Crystal record: NaLi5S3 (Imm2)

This crystal was derived from Li2S (Fm-3m) by replacing 16.7% of the Li by Na in an ordered pattern.

Structure relaxed by PBEsol in the program VASP. Also run on that structure: the hybrid HSE06@PBE (GPAW).

Computing times, on virtual CPUs of a shared server
Method | k-points | One run
PBEsol (VASP) | 6×6×6 | not given
r2SCAN (GPAW) | 6×6×6 | 3.6 min on 2 CPUs
HSE06@PBE (GPAW) | 4×4×4 | 2.7 min on 2 CPUs
One run is the wall time to compute the 9-atom cell from scratch, at fixed geometry with those k-points, plus any analysis of its bands, orbitals and charges, which differs between methods.

The formation energy's elemental references include the S8 molecule. For the thermal conductivity, force constants were fitted to randomly displaced supercells, with k-meshes of their own, for the phonons' Boltzmann equation with three-phonon, four-phonon and isotope scattering. The crystal is perfect, ordered and at its 0 K volume, and conduction by electrons is left out. With PBEsol, half of 51 measured crystals came within a fifth and nine in ten within a factor of 1.7, not counting the softest and most anharmonic, for which no value is given. Heat that tunnels between modes is added, by Wigner's formula. For soft crystals, as here, the conductivity has typically come out a fifth too low. A random alloy can conduct several times less than an ordered one.

data_NaLi5S3
_symmetry_space_group_name_H-M 'Imm2'
_symmetry_Int_Tables_number 44
_cell_length_a 4.103
_cell_length_b 12.41
_cell_length_c 5.839
_cell_angle_alpha 90
_cell_angle_beta 90
_cell_angle_gamma 90
loop_
_atom_site_label
_atom_site_fract_x
_atom_site_fract_y
_atom_site_fract_z
Na1 0.5 0 0.2472
Li1 0 0.1672 0.7529
Li2 0 0.5 0.2431
Li3 0 0.1716 0.257
S1 0 0 0.9701
S2 0 0.3259 0.01

Property | Method and value
Band gap (eV) | PBEsol gives 3.31, HSE06@PBE gives 4.40
Formation energy (eV/atom) | PBEsol gives −1.276
Volume per atom (Å³) | PBEsol gives 16.52
Mean lattice thermal conductivity at 300 K (W/(m K)) | PBEsol gives 2.67

In PBEsol the gap is indirect; the valence edge is mainly S p; the conduction edge is mainly Li p and S s. In GPAW, PBEsol gives a mean lattice thermal conductivity at 300 K of 2.95 W/(m K).

At 0 K, PBEsol finds no imaginary vibration at the zone centre. Its PBEsol energy of mixing from Li2S and Na2S in the Fm-3m structure is +35 meV/atom.